Relaxed structures: Li9NS3

In Li9NS3, every S atom was replaced by O, Se or Te. Each began in the structure of Li9NS3, and the atoms and the lattice relaxed within its symmetry.

Li9NS3 (Pm-3m), relaxed in HSE06 (VASP):
{"group": "Pm-3m", "cell": {"a": 5.462}, "sites": [["Li", "1a", 0, 0, 0], ["Li", "8g", 0.2837, 0.2837, 0.2837], ["N", "1b", 0.5, 0.5, 0.5], ["S", "3d", 0, 0, 0.5]]}

Li9NS3 (Pm-3m), relaxed in r2SCAN (VASP):
{"group": "Pm-3m", "cell": {"a": 5.463}, "sites": [["Li", "1a", 0, 0, 0], ["Li", "8g", 0.2826, 0.2826, 0.2826], ["N", "1b", 0.5, 0.5, 0.5], ["S", "3d", 0, 0, 0.5]]}

Li9NS3 (Pm-3m), relaxed in LDA (ABINIT):
{"group": "Pm-3m", "cell": {"a": 5.367}, "sites": [["Li", "1a", 0, 0, 0], ["Li", "8g", 0.283, 0.283, 0.283], ["N", "1b", 0.5, 0.5, 0.5], ["S", "3d", 0, 0, 0.5]]}

Li9NS3 (Pm-3m), relaxed in LAK (VASP):
{"group": "Pm-3m", "cell": {"a": 5.503}, "sites": [["Li", "1a", 0, 0, 0], ["Li", "8g", 0.2836, 0.2836, 0.2836], ["N", "1b", 0.5, 0.5, 0.5], ["S", "3d", 0, 0, 0.5]]}

Li9NO3 (Pm-3m), unstable to distortion according to a learned potential, relaxed in PBEsol (VASP):
{"group": "Pm-3m", "cell": {"a": 4.739}, "sites": [["Li", "1a", 0, 0, 0], ["Li", "8g", 0.267, 0.267, 0.267], ["N", "1b", 0.5, 0.5, 0.5], ["O", "3d", 0, 0, 0.5]]}

Li9NO3 (Pm-3m), unstable to distortion according to a learned potential, relaxed in r2SCAN (VASP):
{"group": "Pm-3m", "cell": {"a": 4.726}, "sites": [["Li", "1a", 0, 0, 0], ["Li", "8g", 0.2667, 0.2667, 0.2667], ["N", "1b", 0.5, 0.5, 0.5], ["O", "3d", 0, 0, 0.5]]}

Li9NO3 (Pm-3m), unstable to distortion according to a learned potential, relaxed in LDA (ABINIT):
{"group": "Pm-3m", "cell": {"a": 4.64}, "sites": [["Li", "1a", 0, 0, 0], ["Li", "8g", 0.2665, 0.2665, 0.2665], ["N", "1b", 0.5, 0.5, 0.5], ["O", "3d", 0, 0, 0.5]]}

Li9NSe3 (Pm-3m), relaxed in HSE06 (VASP):
{"group": "Pm-3m", "cell": {"a": 5.679}, "sites": [["Li", "1a", 0, 0, 0], ["Li", "8g", 0.2886, 0.2886, 0.2886], ["N", "1b", 0.5, 0.5, 0.5], ["Se", "3d", 0, 0, 0.5]]}

Li9NSe3 (Pm-3m), relaxed in r2SCAN (VASP):
{"group": "Pm-3m", "cell": {"a": 5.679}, "sites": [["Li", "1a", 0, 0, 0], ["Li", "8g", 0.288, 0.288, 0.288], ["N", "1b", 0.5, 0.5, 0.5], ["Se", "3d", 0, 0, 0.5]]}

Li9NSe3 (Pm-3m), relaxed in LDA (ABINIT):
{"group": "Pm-3m", "cell": {"a": 5.574}, "sites": [["Li", "1a", 0, 0, 0], ["Li", "8g", 0.2879, 0.2879, 0.2879], ["N", "1b", 0.5, 0.5, 0.5], ["Se", "3d", 0, 0, 0.5]]}

Li9NTe3 (Pm-3m), relaxed in HSE06 (VASP):
{"group": "Pm-3m", "cell": {"a": 6.049}, "sites": [["Li", "1a", 0, 0, 0], ["Li", "8g", 0.2969, 0.2969, 0.2969], ["N", "1b", 0.5, 0.5, 0.5], ["Te", "3d", 0, 0, 0.5]]}

Li9NTe3 (Pm-3m), relaxed in r2SCAN (VASP):
{"group": "Pm-3m", "cell": {"a": 6.073}, "sites": [["Li", "1a", 0, 0, 0], ["Li", "8g", 0.2974, 0.2974, 0.2974], ["N", "1b", 0.5, 0.5, 0.5], ["Te", "3d", 0, 0, 0.5]]}

Li9NTe3 (Pm-3m), relaxed in LDA (ABINIT):
{"group": "Pm-3m", "cell": {"a": 5.935}, "sites": [["Li", "1a", 0, 0, 0], ["Li", "8g", 0.2966, 0.2966, 0.2966], ["N", "1b", 0.5, 0.5, 0.5], ["Te", "3d", 0, 0, 0.5]]}

Li9NTe3 (Pm-3m), relaxed in LAK (VASP):
{"group": "Pm-3m", "cell": {"a": 6.146}, "sites": [["Li", "1a", 0, 0, 0], ["Li", "8g", 0.298, 0.298, 0.298], ["N", "1b", 0.5, 0.5, 0.5], ["Te", "3d", 0, 0, 0.5]]}

Li9NSe3 (Pm-3m), held on the lattice of Li9NS3, relaxed in HSE06 (VASP):
{"group": "Pm-3m", "cell": {"a": 5.462}, "sites": [["Li", "1a", 0, 0, 0], ["Li", "8g", 0.2873, 0.2873, 0.2873], ["N", "1b", 0.5, 0.5, 0.5], ["Se", "3d", 0, 0, 0.5]]}

Li9NSe3 (Pm-3m), held on the lattice of Li9NS3, relaxed in r2SCAN (VASP):
{"group": "Pm-3m", "cell": {"a": 5.468}, "sites": [["Li", "1a", 0, 0, 0], ["Li", "8g", 0.2871, 0.2871, 0.2871], ["N", "1b", 0.5, 0.5, 0.5], ["Se", "3d", 0, 0, 0.5]]}

Li9NSe3 (Pm-3m), held on the lattice of Li9NS3, relaxed in LDA (ABINIT):
{"group": "Pm-3m", "cell": {"a": 5.367}, "sites": [["Li", "1a", 0, 0, 0], ["Li", "8g", 0.2867, 0.2867, 0.2867], ["N", "1b", 0.5, 0.5, 0.5], ["Se", "3d", 0, 0, 0.5]]}
